Relaxed structures: In2Al2AsSb3

In In2Al2AsSb3, every Sb atom was replaced by P or Bi. Each began in the structure of In2Al2AsSb3, and the atoms and the lattice relaxed within its symmetry.

In2Al2AsSb3 (P-4m2), relaxed in LDA (GPAW):
{"group": "P-4m2", "cell": {"a": 4.352, "c": 12.233}, "sites": [["Al", "2g", 0, 0.5, 0.1047], ["As", "1a", 0, 0, 0], ["In", "2g", 0, 0.5, 0.6368], ["Sb", "1d", 0, 0, 0.5], ["Sb", "2f", 0.5, 0.5, 0.2258]]}

In2Al2AsSb3 (P-4m2), relaxed in TPSS (VASP):
{"group": "P-4m2", "cell": {"a": 4.436, "c": 12.531}, "sites": [["Al", "2g", 0, 0.5, 0.1037], ["As", "1a", 0, 0, 0], ["In", "2g", 0, 0.5, 0.6377], ["Sb", "1d", 0, 0, 0.5], ["Sb", "2f", 0.5, 0.5, 0.2238]]}

In2Al2AsSb3 (P-4m2), relaxed in TM (VASP):
{"group": "P-4m2", "cell": {"a": 4.385, "c": 12.377}, "sites": [["Al", "2g", 0, 0.5, 0.103], ["As", "1a", 0, 0, 0], ["In", "2g", 0, 0.5, 0.6378], ["Sb", "1d", 0, 0, 0.5], ["Sb", "2f", 0.5, 0.5, 0.2235]]}

In2Al2AsP3 (P-4m2), relaxed in r2SCAN (VASP):
{"group": "P-4m2", "cell": {"a": 4.052, "c": 11.488}, "sites": [["Al", "2g", 0, 0.5, 0.122], ["As", "1a", 0, 0, 0], ["In", "2g", 0, 0.5, 0.6323], ["P", "1d", 0, 0, 0.5], ["P", "2f", 0.5, 0.5, 0.2336]]}

In2Al2AsP3 (P-4m2), relaxed in PBEsol (VASP):
{"group": "P-4m2", "cell": {"a": 4.047, "c": 11.446}, "sites": [["Al", "2g", 0, 0.5, 0.1226], ["As", "1a", 0, 0, 0], ["In", "2g", 0, 0.5, 0.6319], ["P", "1d", 0, 0, 0.5], ["P", "2f", 0.5, 0.5, 0.2346]]}

In2Al2AsP3 (P-4m2), relaxed in LDA (GPAW):
{"group": "P-4m2", "cell": {"a": 4.013, "c": 11.337}, "sites": [["Al", "2g", 0, 0.5, 0.1228], ["As", "1a", 0, 0, 0], ["In", "2g", 0, 0.5, 0.6316], ["P", "1d", 0, 0, 0.5], ["P", "2f", 0.5, 0.5, 0.2353]]}

In2Al2AsP3 (P-4m2), relaxed in TM (VASP):
{"group": "P-4m2", "cell": {"a": 4.035, "c": 11.448}, "sites": [["Al", "2g", 0, 0.5, 0.1219], ["As", "1a", 0, 0, 0], ["In", "2g", 0, 0.5, 0.6327], ["P", "1d", 0, 0, 0.5], ["P", "2f", 0.5, 0.5, 0.2329]]}

In2Al2AsBi3 (P-4m2), relaxed in PBEsol (VASP):
{"group": "P-4m2", "cell": {"a": 4.499, "c": 12.721}, "sites": [["Al", "2g", 0, 0.5, 0.0983], ["As", "1a", 0, 0, 0], ["Bi", "1d", 0, 0, 0.5], ["Bi", "2f", 0.5, 0.5, 0.2207], ["In", "2g", 0, 0.5, 0.6397]]}

In2Al2AsBi3 (P-4m2), relaxed in LDA (GPAW):
{"group": "P-4m2", "cell": {"a": 4.449, "c": 12.554}, "sites": [["Al", "2g", 0, 0.5, 0.0992], ["As", "1a", 0, 0, 0], ["Bi", "1d", 0, 0, 0.5], ["Bi", "2f", 0.5, 0.5, 0.222], ["In", "2g", 0, 0.5, 0.639]]}

In2Al2AsBi3 (P-4m2), relaxed in TPSS (VASP):
{"group": "P-4m2", "cell": {"a": 4.536, "c": 12.872}, "sites": [["Al", "2g", 0, 0.5, 0.0981], ["As", "1a", 0, 0, 0], ["Bi", "1d", 0, 0, 0.5], ["Bi", "2f", 0.5, 0.5, 0.2197], ["In", "2g", 0, 0.5, 0.6401]]}

In2Al2AsBi3 (P-4m2), relaxed in TM (VASP):
{"group": "P-4m2", "cell": {"a": 4.481, "c": 12.692}, "sites": [["Al", "2g", 0, 0.5, 0.0972], ["As", "1a", 0, 0, 0], ["Bi", "1d", 0, 0, 0.5], ["Bi", "2f", 0.5, 0.5, 0.2191], ["In", "2g", 0, 0.5, 0.6406]]}

In2Al2AsBi3 (P-4m2), held on the lattice of In2Al2AsSb3, relaxed in r2SCAN (VASP):
{"group": "P-4m2", "cell": {"a": 4.412, "c": 12.479}, "sites": [["Al", "2g", 0, 0.5, 0.0981], ["As", "1a", 0, 0, 0], ["Bi", "1d", 0, 0, 0.5], ["Bi", "2f", 0.5, 0.5, 0.2198], ["In", "2g", 0, 0.5, 0.6399]]}

In2Al2AsBi3 (P-4m2), held on the lattice of In2Al2AsSb3, relaxed in PBEsol (VASP):
{"group": "P-4m2", "cell": {"a": 4.404, "c": 12.395}, "sites": [["Al", "2g", 0, 0.5, 0.0974], ["As", "1a", 0, 0, 0], ["Bi", "1d", 0, 0, 0.5], ["Bi", "2f", 0.5, 0.5, 0.2197], ["In", "2g", 0, 0.5, 0.6401]]}

In2Al2AsBi3 (P-4m2), held on the lattice of In2Al2AsSb3, relaxed in LDA (GPAW):
{"group": "P-4m2", "cell": {"a": 4.353, "c": 12.234}, "sites": [["Al", "2g", 0, 0.5, 0.0982], ["As", "1a", 0, 0, 0], ["Bi", "1d", 0, 0, 0.5], ["Bi", "2f", 0.5, 0.5, 0.2209], ["In", "2g", 0, 0.5, 0.6394]]}
